Crystal record: InGa2As2Bi (P3m1)

InGa2As2Bi was built from InGa2Sb2Bi (P3m1; itself made from GaSb by substitution) by replacing Sb by As.

Method
Structure relaxed by PBEsol in the program VASP. Relaxed separately: the machine-learned potential PET-OMAD-S.

Computing times, on virtual CPUs of a shared server
Method | k-points | One run
PBEsol (VASP) | 10×10×4 | 3.6 min on 1 CPU
LAK (VASP) | 10×10×4 | 8.6 min on 2 CPUs
PET-OMAD-S | n/a | under 1 s on 1 CPU
One run is the wall time to compute the 6-atom cell from scratch, at fixed geometry with those k-points, plus any analysis of its bands, orbitals and charges, which differs between methods.

Structure
{"space_group": "P3m1 (No. 156)", "abc_angstrom": [4.26, 4.26, 10.469], "angles": [90, 90, 120], "sites": [["Ga", "1a", 0, 0, 0.0252], ["Ga", "1b", 0.3333, 0.6667, 0.3275], ["In", "1c", 0.6667, 0.3333, 0.6495], ["As", "1b", 0.3333, 0.6667, 0.5625], ["As", "1a", 0, 0, 0.2593], ["Bi", "1c", 0.6667, 0.3333, 0.9259]]}

Properties
Property | Method and value
Formation energy (eV/atom) | PBEsol gives −0.118, PET-OMAD-S gives −0.120
Volume per atom (Å³) | PBEsol gives 27.42, PET-OMAD-S gives 27.41
Bulk modulus (GPa) | PET-OMAD-S gives 50

It has no band gap in PBEsol.

Stability
At 0 K, PET-OMAD-S finds no imaginary vibration in a supercell of 24 atoms.